Relaxed structures: Mo3Si

In Mo3Si, one Mo atom in 24 was replaced by Al, Ca or Ir. All runs used one cell of 32 atoms, in which the atoms and the lattice relaxed.

Al substituting for Mo in Mo3Si (Pm-3n), 1 in 24, relaxed in r2SCAN:
{"group": "I-4m2", "cell": {"a": 9.773, "c": 9.754}, "sites": [["Al", "2d", 0, 0.5, 0.75], ["Mo", "2a", 0, 0, 0], ["Mo", "2b", 0, 0, 0.5], ["Mo", "2c", 0, 0.5, 0.25], ["Mo", "4e", 0, 0, 0.2505], ["Mo", "4f", 0, 0.5, 0.5001], ["Mo", "16j", 0.1248, 0.2501, 0.1249], ["Mo", "16j", 0.1253, 0.251, 0.6251], ["Si", "8i", 0, 0.251, 0.375], ["Si", "8i", 0, 0.2522, 0.8747]]}

Al substituting for Mo in Mo3Si (Pm-3n), 1 in 24, relaxed in PBEsol:
{"group": "I-4m2", "cell": {"a": 9.727, "c": 9.711}, "sites": [["Al", "2d", 0, 0.5, 0.75], ["Mo", "2a", 0, 0, 0], ["Mo", "2b", 0, 0, 0.5], ["Mo", "2c", 0, 0.5, 0.25], ["Mo", "4e", 0, 0, 0.2505], ["Mo", "4f", 0, 0.5, 0.5002], ["Mo", "16j", 0.1248, 0.2502, 0.125], ["Mo", "16j", 0.1252, 0.2508, 0.625], ["Si", "8i", 0, 0.251, 0.3751], ["Si", "8i", 0, 0.2519, 0.875]]}

Al substituting for Mo in Mo3Si (Pm-3n), 1 in 24, relaxed in r2SCAN+D3(BJ)-ATM:
{"group": "I-4m2", "cell": {"a": 9.747, "c": 9.729}, "sites": [["Al", "2d", 0, 0.5, 0.75], ["Mo", "2a", 0, 0, 0], ["Mo", "2b", 0, 0, 0.5], ["Mo", "2c", 0, 0.5, 0.25], ["Mo", "4e", 0, 0, 0.2505], ["Mo", "4f", 0, 0.5, 0.5002], ["Mo", "16j", 0.1248, 0.2501, 0.1249], ["Mo", "16j", 0.1253, 0.251, 0.6251], ["Si", "8i", 0, 0.251, 0.375], ["Si", "8i", 0, 0.2523, 0.8747]]}

Al substituting for Mo in Mo3Si (Pm-3n), 1 in 24, relaxed in HSE06:
{"group": "I-4m2", "cell": {"a": 9.731, "c": 9.702}, "sites": [["Al", "2d", 0, 0.5, 0.75], ["Mo", "2a", 0, 0, 0], ["Mo", "2b", 0, 0, 0.5], ["Mo", "2c", 0, 0.5, 0.25], ["Mo", "4e", 0, 0, 0.2506], ["Mo", "4f", 0, 0.5, 0.5004], ["Mo", "16j", 0.125, 0.2501, 0.1249], ["Mo", "16j", 0.1256, 0.2506, 0.6252], ["Si", "8i", 0, 0.2512, 0.3751], ["Si", "8i", 0, 0.2522, 0.8749]]}

Ca substituting for Mo in Mo3Si (Pm-3n), 1 in 24, relaxed in r2SCAN:
{"group": "I-4m2", "cell": {"a": 9.819, "c": 9.805}, "sites": [["Ca", "2d", 0, 0.5, 0.75], ["Mo", "2a", 0, 0, 0], ["Mo", "2b", 0, 0, 0.5], ["Mo", "2c", 0, 0.5, 0.25], ["Mo", "4e", 0, 0, 0.2511], ["Mo", "4f", 0, 0.5, 0.0033], ["Mo", "16j", 0.1253, 0.2502, 0.1253], ["Mo", "16j", 0.1254, 0.247, 0.6227], ["Si", "8i", 0, 0.2462, 0.8765], ["Si", "8i", 0, 0.2505, 0.3739]]}

Ca substituting for Mo in Mo3Si (Pm-3n), 1 in 24, relaxed in PBEsol:
{"group": "I-4m2", "cell": {"a": 9.769, "c": 9.751}, "sites": [["Ca", "2d", 0, 0.5, 0.75], ["Mo", "2a", 0, 0, 0], ["Mo", "2b", 0, 0, 0.5], ["Mo", "2c", 0, 0.5, 0.25], ["Mo", "4e", 0, 0, 0.251], ["Mo", "4f", 0, 0.5, 0.0024], ["Mo", "16j", 0.1253, 0.247, 0.6229], ["Mo", "16j", 0.1253, 0.2502, 0.1253], ["Si", "8i", 0, 0.2467, 0.8763], ["Si", "8i", 0, 0.2508, 0.3741]]}

Ca substituting for Mo in Mo3Si (Pm-3n), 1 in 24, relaxed in r2SCAN+D3(BJ)-ATM:
{"group": "I-4m2", "cell": {"a": 9.793, "c": 9.777}, "sites": [["Ca", "2d", 0, 0.5, 0.75], ["Mo", "2a", 0, 0, 0], ["Mo", "2b", 0, 0, 0.5], ["Mo", "2c", 0, 0.5, 0.25], ["Mo", "4e", 0, 0, 0.2511], ["Mo", "4f", 0, 0.5, 0.003], ["Mo", "16j", 0.1253, 0.2502, 0.1253], ["Mo", "16j", 0.1254, 0.2471, 0.6228], ["Si", "8i", 0, 0.2463, 0.8764], ["Si", "8i", 0, 0.2506, 0.3739]]}

Ca substituting for Mo in Mo3Si (Pm-3n), 1 in 24, relaxed in HSE06:
{"group": "I-4m2", "cell": {"a": 9.771, "c": 9.761}, "sites": [["Ca", "2d", 0, 0.5, 0.75], ["Mo", "2a", 0, 0, 0], ["Mo", "2b", 0, 0, 0.5], ["Mo", "2c", 0, 0.5, 0.25], ["Mo", "4e", 0, 0, 0.2512], ["Mo", "4f", 0, 0.5, 0.0038], ["Mo", "16j", 0.1255, 0.2503, 0.1252], ["Mo", "16j", 0.1257, 0.2469, 0.6227], ["Si", "8i", 0, 0.2465, 0.8762], ["Si", "8i", 0, 0.2505, 0.3738]]}

Ir substituting for Mo in Mo3Si (Pm-3n), 1 in 24, relaxed in r2SCAN:
{"group": "I-4m2", "cell": {"a": 9.752, "c": 9.795}, "sites": [["Ir", "2d", 0, 0.5, 0.75], ["Mo", "2a", 0, 0, 0], ["Mo", "2b", 0, 0, 0.5], ["Mo", "2c", 0, 0.5, 0.25], ["Mo", "4e", 0, 0, 0.2496], ["Mo", "4f", 0, 0.5, 0.0048], ["Mo", "16j", 0.1246, 0.2501, 0.1245], ["Mo", "16j", 0.1253, 0.25, 0.6244], ["Si", "8i", 0, 0.2491, 0.3744], ["Si", "8i", 0, 0.2503, 0.874]]}

Ir substituting for Mo in Mo3Si (Pm-3n), 1 in 24, relaxed in PBEsol:
{"group": "I-4m2", "cell": {"a": 9.706, "c": 9.749}, "sites": [["Ir", "2d", 0, 0.5, 0.75], ["Mo", "2a", 0, 0, 0], ["Mo", "2b", 0, 0, 0.5], ["Mo", "2c", 0, 0.5, 0.25], ["Mo", "4e", 0, 0, 0.2497], ["Mo", "4f", 0, 0.5, 0.0048], ["Mo", "16j", 0.1246, 0.25, 0.1246], ["Mo", "16j", 0.1252, 0.2501, 0.6244], ["Si", "8i", 0, 0.2491, 0.3744], ["Si", "8i", 0, 0.2502, 0.8743]]}

Ir substituting for Mo in Mo3Si (Pm-3n), 1 in 24, relaxed in r2SCAN+D3(BJ)-ATM:
{"group": "I-4m2", "cell": {"a": 9.727, "c": 9.77}, "sites": [["Ir", "2d", 0, 0.5, 0.75], ["Mo", "2a", 0, 0, 0], ["Mo", "2b", 0, 0, 0.5], ["Mo", "2c", 0, 0.5, 0.25], ["Mo", "4e", 0, 0, 0.2496], ["Mo", "4f", 0, 0.5, 0.0048], ["Mo", "16j", 0.1246, 0.2501, 0.1245], ["Mo", "16j", 0.1253, 0.25, 0.6244], ["Si", "8i", 0, 0.2491, 0.3744], ["Si", "8i", 0, 0.2503, 0.874]]}

Ir substituting for Mo in Mo3Si (Pm-3n), 1 in 24, relaxed in HSE06:
{"group": "I-4m2", "cell": {"a": 9.706, "c": 9.749}, "sites": [["Ir", "2d", 0, 0.5, 0.75], ["Mo", "2a", 0, 0, 0], ["Mo", "2b", 0, 0, 0.5], ["Mo", "2c", 0, 0.5, 0.25], ["Mo", "4e", 0, 0, 0.2497], ["Mo", "4f", 0, 0.5, 0.0049], ["Mo", "16j", 0.1246, 0.2502, 0.1244], ["Mo", "16j", 0.1256, 0.25, 0.6243], ["Si", "8i", 0, 0.2491, 0.3744], ["Si", "8i", 0, 0.25, 0.8737]]}
